Relaxed structures: NbCoPb

Films of NbCoPb with (110) faces were cut to different thicknesses. Each has the bulk's composition, and bare surfaces. The in-plane lattice was held at the bulk's, and all atoms relaxed.

The (110) surface of NbCoPb (F-43m), 4.2 Å film, relaxed in PBEsol (Quantum ESPRESSO):
6
Lattice="5.9758 0 0 0 4.2255 0 0 0 15.1127" pbc="T T F"
Pb 3.078 2.113 6.078
Co 1.406 0 6.665
Nb 5.973 2.113 6.842
Nb 2.986 0 8.271
Co 4.394 2.113 8.448
Pb 0.09 0 9.034

The (110) surface of NbCoPb (F-43m), 6.3 Å film, relaxed in PBEsol (Quantum ESPRESSO):
9
Lattice="5.9758 0 0 0 4.2255 0 0 0 17.2255" pbc="T T F"
Pb 3.153 2.113 6.211
Co 1.444 0 6.654
Nb 0.12 2.113 6.679
Nb 2.79 0 8.613
Pb 5.76 0 8.613
Co 4.426 2.113 8.613
Nb 0.12 2.113 10.546
Co 1.444 0 10.572
Pb 3.153 2.113 11.015

The (110) surface of NbCoPb (F-43m), 8.5 Å film, relaxed in PBEsol (Quantum ESPRESSO):
12
Lattice="5.9758 0 0 0 4.2255 0 0 0 19.3382" pbc="T T F"
Pb 3.119 2.113 6.154
Co 1.435 0 6.685
Nb 0.05 2.113 6.7
Nb 2.938 0 8.451
Co 4.478 2.113 8.496
Pb 5.909 0 8.786
Pb 2.921 2.113 10.552
Co 1.49 0 10.842
Nb 5.926 2.113 10.887
Nb 3.038 0 12.638
Co 4.422 2.113 12.654
Pb 0.131 0 13.185

The (110) surface of NbCoPb (F-43m), 10.6 Å film, relaxed in PBEsol (Quantum ESPRESSO):
15
Lattice="5.9758 0 0 0 4.2255 0 0 0 21.451" pbc="T T F"
Pb 3.152 2.113 6.181
Co 1.457 0 6.658
Nb 0.08 2.113 6.685
Nb 2.884 0 8.529
Co 4.47 2.113 8.544
Pb 5.867 0 8.695
Co 1.464 0 10.725
Nb 0.031 2.113 10.725
Pb 3.019 2.113 10.725
Pb 5.867 0 12.756
Nb 2.884 0 12.922
Co 4.47 2.113 12.907
Co 1.457 0 14.793
Nb 0.08 2.113 14.766
Pb 3.152 2.113 15.27
